Tb2Fe3GaSn4 (Cmc21)

The starting structure is that of Ho2Rh3Sn5 (Cmc21), with Ho replaced by Tb, Rh replaced by Fe, and the Sn on one of its sites replaced by Ga.

Method
VASP relaxed the atoms and the lattice in PBE, with PBE PAW potentials (Fe_pv, Ga_d, Sn_d, Tb_3), a 520 eV cutoff, Gaussian smearing of 0.1 eV and 6×4×6 k-points along the computed cell's own vectors. The spins are collinear and spin–orbit coupling is left out, so no moment has an orbital part. An atom's moment is the part within a sphere round it, so the atoms' moments needn't add up to the cell's. In a test, such moments on V to Ni lay typically 0.2 to 0.4 μB from measured ordered moments. In a test, a search of spin orders like the one below ended with antiparallel spins for three in four known antiferromagnets, and with parallel ones for seven in eight ferromagnets.

Computing times, on virtual CPUs of a shared server
Method | k-points | Work | Runs | Total CPU time
PBE (VASP) | 6×4×6 | 1 cell of 20 atoms, relaxed | 10 | 33 h
A total includes any relaxation, mostly from another method's geometry, and further runs for band edges, spin states, other properties or references, whose cells and meshes can differ.

The 4f electrons of Tb are frozen in the core, as in Tb³⁺, so no computed moment includes theirs. By Hund's rules the free ion has 9 μB, from spin and orbit together, and a crystal's field can lower that. The PBE formation energy is against the pure elements, each relaxed by the same method, and has no fitted corrections. In a test on known compounds, such values lay typically 0.05 eV per atom from measured enthalpies, and over 0.18 in one case of ten. It doesn't show whether the crystal is stable against other compounds.

Structure
The crystal is orthorhombic (Cmc21). Its 20-atom cell in JSON:
{"lattice_angstrom": [[4.2122, 0.0, 0.0], [0.0, 0.0, 7.2318], [2.1061, -13.2533, 0.0]], "species": ["Fe", "Fe", "Fe", "Fe", "Fe", "Fe", "Ga", "Ga", "Sn", "Sn", "Sn", "Sn", "Sn", "Sn", "Sn", "Sn", "Tb", "Tb", "Tb", "Tb"], "fractional": [[0.9537, 0.9793, 0.0926], [0.0463, 0.4793, 0.9074], [0.2226, 0.7319, 0.5549], [0.7774, 0.2319, 0.4451], [0.6113, 0.0208, 0.7774], [0.3887, 0.5208, 0.2226], [0.714, 0.5346, 0.5721], [0.286, 0.0346, 0.4279], [0.1229, 0.7414, 0.7541], [0.8771, 0.2414, 0.2459], [0.2916, 0.4537, 0.4168], [0.7084, 0.9537, 0.5832], [0.4032, 0.8901, 0.1937], [0.5968, 0.3901, 0.8063], [0.0503, 0.0948, 0.8995], [0.9497, 0.5948, 0.1005], [0.8224, 0.7598, 0.3552], [0.1776, 0.2598, 0.6448], [0.5248, 0.7655, 0.9504], [0.4752, 0.2655, 0.0496]]}

Spin moments in μB, without the 4f electrons of Tb, in the same order of atoms:
PBE: 1.91 −1.91 −1.90 1.90 2.10 −2.10 0.03 −0.03 0.01 −0.01 0.02 −0.02 −0.01 0.01 −0.03 0.03 −0.02 0.02 0.01 −0.01

Results
Property | Method and value
Net spin moment of the 20-atom cell, without the 4f electrons of Tb | PBE gives 0.00 μB
Formation energy | PBE gives −0.218 eV/atom
Volume | PBE gives 20.19 Å³ per atom

In PBE the state given has antiparallel spins that cancel, and no gap or one of under 0.1 eV. Its spins started with sizes of 3 μB on Fe. The crystal was first relaxed from a start with parallel spins, and two other patterns of signs were then tried at that geometry. The lower lay 1 meV per atom of Fe below the first state, so it was relaxed in its turn and is the one given. The first had parallel spins, with a net moment of 9.78 μB for this cell. So small a difference leaves the true order open. The relaxation kept the symmetry of the atoms and their starting spins. Any distortions of under 0.02 Å were then averaged out.